Relaxed structures: Y2Ge2O7

In Y2Ge2O7, a fraction x of the Ge atoms was replaced by Si. Every composition used one cell of 44 atoms with 8 of these sites, and the atoms and the lattice relaxed.

Y2Ge2O7 (P43212), relaxed in HSE06 (our DFT code):
{"group": "P4_32_12", "cell": {"a": 6.81, "c": 12.402}, "sites": [["Ge", "8b", 0.0987, 0.8482, 0.3807], ["O", "4a", 0.1932, 0.8068, 0.25], ["O", "8b", 0.0319, 0.9223, 0.6229], ["O", "8b", 0.0629, 0.3375, 0.9286], ["O", "8b", 0.142, 0.6848, 0.0454], ["Y", "8b", 0.1243, 0.6466, 0.8653]]}

Y8Si3Ge5O28 (P1), relaxed in PBEsol (our DFT code):
44
Lattice="6.7195 0.0049 -0.001 0.0049 6.7485 0.0055 -0.0018 0.0101 12.2715" pbc="T T T"
O 0.925 4.569 0.556
O 2.297 0.404 0.871
O 6.516 0.517 1.523
Y 0.984 2.494 1.456
O 3.136 2.824 1.495
Ge 1.043 6.043 1.477
Ge 4.37 4.05 1.575
Y 4.355 0.85 1.694
O 5.619 2.936 2.221
O 4.316 5.506 2.528
O 1.35 5.377 3.096
O 1.282 2.408 3.686
O 3.671 1.106 3.987
O 6.124 0.219 4.546
Si 2.677 2.325 4.536
Y 5.836 2.387 4.527
O 3.761 3.543 4.539
Ge 0.628 5.726 4.684
Y 4.131 5.73 4.749
O 6.216 4.48 5.297
O 2.081 5.79 5.639
O 2.112 2.064 6.075
O 5.782 2.081 6.759
O 4.454 6.447 7.047
Si 5.665 0.686 7.609
O 3.588 3.977 7.596
Y 5.739 4.271 7.587
O 0.164 6.338 7.623
Ge 2.36 2.745 7.692
Y 2.355 5.972 7.832
O 1.111 3.869 8.324
O 2.391 1.3 8.662
O 5.393 1.236 9.153
O 5.439 4.318 9.817
O 3.065 5.664 10.107
Y 0.895 4.345 10.615
O 2.969 3.223 10.669
Si 4.049 4.444 10.673
O 0.602 6.512 10.711
Ge 6.094 1.012 10.77
Y 2.593 1.036 10.868
O 0.506 2.26 11.375
O 4.652 0.996 11.746
O 4.602 4.72 12.214

Y2SiGeO7 (P43), relaxed in PBEsol (our DFT code):
{"group": "P4_3", "cell": {"a": 6.712, "c": 12.23}, "sites": [["Ge", "4a", 0.093, 0.3513, 0.3776], ["O", "4a", 0.0231, 0.4417, 0.6202], ["O", "4a", 0.0748, 0.8343, 0.9295], ["O", "4a", 0.0904, 0.4658, 0.8684], ["O", "4a", 0.1391, 0.1891, 0.0504], ["O", "4a", 0.1975, 0.3135, 0.246], ["O", "4a", 0.3071, 0.3563, 0.4576], ["O", "4a", 0.339, 0.5429, 0.0741], ["Si", "4a", 0.1576, 0.3963, 0.12], ["Y", "4a", 0.1344, 0.145, 0.8685], ["Y", "4a", 0.3482, 0.3857, 0.6378]]}

Y2SiGeO7 (P43), relaxed in r2SCAN (our DFT code):
{"group": "P4_3", "cell": {"a": 6.729, "c": 12.261}, "sites": [["Ge", "4a", 0.0925, 0.3502, 0.3769], ["O", "4a", 0.0213, 0.443, 0.621], ["O", "4a", 0.0729, 0.8345, 0.9291], ["O", "4a", 0.0888, 0.4674, 0.8676], ["O", "4a", 0.1389, 0.1916, 0.0509], ["O", "4a", 0.1962, 0.3143, 0.246], ["O", "4a", 0.3044, 0.3566, 0.4569], ["O", "4a", 0.3391, 0.5408, 0.0746], ["Si", "4a", 0.1583, 0.3965, 0.1206], ["Y", "4a", 0.133, 0.146, 0.8688], ["Y", "4a", 0.3473, 0.3871, 0.6374]]}

Y4Si3GeO14 (P21), relaxed in PBEsol (our DFT code):
{"group": "P2_1", "cell": {"a": 6.644, "b": 6.698, "c": 12.169, "beta": 90.09}, "sites": [["Ge", "2a", 0.0998, 0.4005, 0.7507], ["O", "2a", 0.0523, 0.8559, 0.578], ["O", "2a", 0.064, 0.297, 0.6182], ["O", "2a", 0.0865, 0.0677, 0.1969], ["O", "2a", 0.1117, 0.1857, 0.8301], ["O", "2a", 0.1828, 0.4721, 0.9974], ["O", "2a", 0.1949, 0.8337, 0.9517], ["O", "2a", 0.2231, 0.4355, 0.2498], ["O", "2a", 0.2827, 0.5852, 0.7416], ["O", "2a", 0.3065, 0.1621, 0.4474], ["O", "2a", 0.3184, 0.5218, 0.4988], ["O", "2a", 0.3857, 0.8063, 0.324], ["O", "2a", 0.4157, 0.9533, 0.6986], ["O", "2a", 0.4329, 0.6824, 0.1247], ["O", "2a", 0.4493, 0.14, 0.0764], ["Si", "2a", 0.1545, 0.3417, 0.4938], ["Si", "2a", 0.3466, 0.6532, 0.9977], ["Si", "2a", 0.4029, 0.6007, 0.2522], ["Y", "2a", 0.1018, 0.8786, 0.7588], ["Y", "2a", 0.1274, 0.1485, 0.0104], ["Y", "2a", 0.3705, 0.8463, 0.5076], ["Y", "2a", 0.396, 0.1318, 0.2592]]}

Y4Si3GeO14 (P21), relaxed in r2SCAN (our DFT code):
{"group": "P2_1", "cell": {"a": 6.661, "b": 6.714, "c": 12.199, "beta": 90.1}, "sites": [["Ge", "2a", 0.0987, 0.4011, 0.7501], ["O", "2a", 0.0497, 0.8558, 0.5775], ["O", "2a", 0.065, 0.2982, 0.6183], ["O", "2a", 0.0868, 0.0658, 0.1972], ["O", "2a", 0.1116, 0.1885, 0.8295], ["O", "2a", 0.1842, 0.4739, 0.9984], ["O", "2a", 0.1968, 0.8337, 0.9524], ["O", "2a", 0.2247, 0.4368, 0.2488], ["O", "2a", 0.281, 0.5838, 0.741], ["O", "2a", 0.3045, 0.1617, 0.4479], ["O", "2a", 0.3171, 0.5197, 0.4993], ["O", "2a", 0.3853, 0.8037, 0.3233], ["O", "2a", 0.4157, 0.9551, 0.6995], ["O", "2a", 0.4326, 0.6822, 0.1246], ["O", "2a", 0.4519, 0.14, 0.0758], ["Si", "2a", 0.1548, 0.3406, 0.4944], ["Si", "2a", 0.3463, 0.654, 0.9984], ["Si", "2a", 0.4035, 0.6004, 0.2514], ["Y", "2a", 0.101, 0.88, 0.7586], ["Y", "2a", 0.1289, 0.1495, 0.0101], ["Y", "2a", 0.3689, 0.845, 0.5072], ["Y", "2a", 0.3971, 0.1305, 0.2587]]}

Y2Si2O7 (P43212), relaxed in PBEsol (our DFT code):
{"group": "P4_32_12", "cell": {"a": 6.631, "c": 12.088}, "sites": [["O", "4a", 0.1853, 0.8147, 0.25], ["O", "8b", 0.0262, 0.9311, 0.6265], ["O", "8b", 0.0536, 0.3347, 0.9253], ["O", "8b", 0.1384, 0.6975, 0.0491], ["Si", "8b", 0.0976, 0.8462, 0.3771], ["Y", "8b", 0.1237, 0.6494, 0.8663]]}

Y2Si2O7 (P43212), relaxed in r2SCAN (our DFT code):
{"group": "P4_32_12", "cell": {"a": 6.648, "c": 12.115}, "sites": [["O", "4a", 0.1848, 0.8152, 0.25], ["O", "8b", 0.0243, 0.9324, 0.6272], ["O", "8b", 0.0519, 0.3348, 0.9246], ["O", "8b", 0.1385, 0.7001, 0.0497], ["Si", "8b", 0.0972, 0.8453, 0.3764], ["Y", "8b", 0.1222, 0.6505, 0.8666]]}

Y2Si2O7 (P43212), relaxed in TM (VASP):
{"group": "P4_32_12", "cell": {"a": 6.653, "c": 12.118}, "sites": [["O", "4a", 0.1878, 0.8122, 0.25], ["O", "8b", 0.0243, 0.9322, 0.6274], ["O", "8b", 0.0526, 0.3359, 0.9251], ["O", "8b", 0.1399, 0.6988, 0.0488], ["Si", "8b", 0.098, 0.8445, 0.3766], ["Y", "8b", 0.1229, 0.6511, 0.866]]}
